Cubic MgMn2Se4 from first principles

MgMn2Se4 was derived from MgMn2S4 (I41/amd) by replacing S by Se.

LDA: plane-wave DFT (VASP), gave the structure
SevenNet-0: machine-learned potential, relaxed for itself
r2SCAN+rVV10: meta-GGA DFT (VASP), at the LDA geometry
PBE: plane-wave DFT (GPAW), at the LDA geometry

Computing times, on virtual CPUs of a shared server
Method | k-points | One run
LDA (VASP) | 6×6×6 | 3.2 min on 4 CPUs
r2SCAN+rVV10 (VASP) | 6×6×6 | 6.6 min on 6 CPUs
HSE03 (VASP) | 3×3×3 | 28 min on 12 CPUs
SevenNet-0 | n/a | under 1 s on 1 CPU
One run is the wall time to compute the 14-atom cell from scratch, at fixed geometry with those k-points, plus any analysis of its bands, orbitals and charges, which differs between methods.

The density of states is a broadened average over interpolated bands, and can be 20% or more from the value at the Fermi level itself. The orbitals' densities at the program's own Fermi level add up to more than the LDA density of states. Two such values in three are over 10% too low, and some by half. The formation energy's elemental references include antiferromagnetic fcc Mn. Bulk MgMn2Se4 was computed with parallel spins. At its relaxed geometry under LDA, one antiparallel start ends within 15 meV per magnetic atom, so the true order is left open. A review of the runs doubts the spin moment per atom from HSE03 (VASP), as the run may have ended in a false, metastable or unconverged electronic or spin state.

Cubic, Fd-3m (No. 227, origin choice 1), with a = 10.299 Å
Mg 8b (0, 0, 1/2)
Se 32e (0.1399, 0.1399, 0.3601)
Mn 16c (0.1250, 0.1250, 0.1250)

At 0 K, SevenNet-0 finds no imaginary vibration at the zone centre.

Property | Method and value
Formation energy (eV/atom) | LDA gives −0.479, SevenNet-0 gives −0.622
Spin moment per atom (μB) | LDA gives 0.60, r2SCAN+rVV10 gives 1.14, PBE gives 0.63
Volume per atom (Å³) | LDA gives 19.51, SevenNet-0 gives 23.07
Bulk modulus (GPa) | SevenNet-0 gives 51
Density of states within 0.4 eV of E_F (states/eV per atom) | LDA gives 0.82, r2SCAN+rVV10 gives 0.36, PBE gives 0.72

It has no band gap in LDA, and the states at the Fermi level are mainly Mn d.